Magnetic moments of Mg2CoF6 (P-31c)

The starting structure is that of LiCaGaF6 (P-31c), with Ga replaced by Co, Li replaced by Mg, and Ca replaced by Mg.

VASP relaxed the atoms and the lattice in PBE+U, with PBE PAW potentials (F, Mg, Co), a 520 eV cutoff, Gaussian smearing of 0.05 eV, U = 3.32 eV on Co d and 5×5×3 k-points along the computed cell's own vectors. r2SCAN was run once at that geometry, with no U, from the same starting spins. The spins are collinear and spin–orbit coupling is left out, so no moment has an orbital part. An atom's moment is the part within a sphere round it, so the atoms' moments needn't add up to the cell's. In a test, such moments on V to Ni lay typically 0.2 to 0.4 μB from measured ordered moments. In a test, a search of spin orders like the one below ended with antiparallel spins for three in four known antiferromagnets, and with parallel ones for seven in eight ferromagnets.

Computing times, on virtual CPUs of a shared Intel Xeon server
Method | k-points | Work | Runs | Total CPU time
PBE+U (VASP) | 5×5×3 | 1 cell of 18 atoms, relaxed | 3 | 22 min
r2SCAN (VASP) | 5×5×3 | 1 cell of 18 atoms, fixed geometry | 1 | 40 min
A total includes any relaxation, mostly from another method's geometry, and further runs for band edges, spin states, other properties or references, whose cells and meshes can differ.

The PBE+U formation energy is against the pure elements, each relaxed by the same method but with no U on Co. It includes the fitted corrections of Wang et al. (2021) that the Materials Project uses: −0.462 eV for each F and −1.638 eV for each Co. In a test on known compounds, such values lay typically 0.05 eV per atom from measured enthalpies, and over 0.18 in one case of ten. It doesn't show whether the crystal is stable against other compounds.

Property | Method and value
Net spin moment of the 18-atom cell | PBE+U gives 6.00 μB, r2SCAN gives 6.00 μB
Formation energy | PBE+U gives −3.323 eV/atom
Volume | PBE+U gives 11.34 Å³ per atom

In PBE+U the state given has parallel spins, and a gap at the computed k-points. Its spins started with sizes of 4 μB on Co. The crystal was first relaxed from a start with parallel spins, and one other pattern of signs was then tried at that geometry. The first state is the one given. The other had antiparallel spins that cancel, and lay within 1 meV per atom of Co of it, above or below. So small a difference leaves the true order open. The relaxation kept the symmetry of the atoms and their starting spins. Any distortions of under 0.02 Å were then averaged out.

The crystal is trigonal (P-31c). Its 18-atom cell in fractional coordinates:
a, b, c = 5.139, 5.139, 8.928 Å; α, β, γ = 90°, 90°, 120°
F 0.008 0.3334 0.1291
F 0.992 0.3254 0.6291
F 0.6746 0.6666 0.6291
F 0.3334 0.008 0.6291
F 0.6666 0.992 0.3709
F 0.6666 0.6746 0.1291
F 0.3254 0.992 0.1291
F 0.3254 0.3334 0.3709
F 0.3334 0.3254 0.8709
F 0.008 0.6746 0.3709
F 0.992 0.6666 0.8709
F 0.6746 0.008 0.8709
Mg 0.3333 0.6667 0.25
Mg 0.6667 0.3333 0.75
Mg 0 0 0
Mg 0 0 0.5
Co 0.6667 0.3333 0.25
Co 0.3333 0.6667 0.75

Spin moments in μB, in the same order of atoms:
PBE+U: 0.03 0.03 0.03 0.03 0.03 0.03 0.03 0.03 0.03 0.03 0.03 0.03 0.00 0.00 0.00 0.00 2.79 2.79
r2SCAN: 0.03 0.03 0.03 0.03 0.03 0.03 0.03 0.03 0.03 0.03 0.03 0.03 0.00 0.00 0.00 0.00 2.76 2.76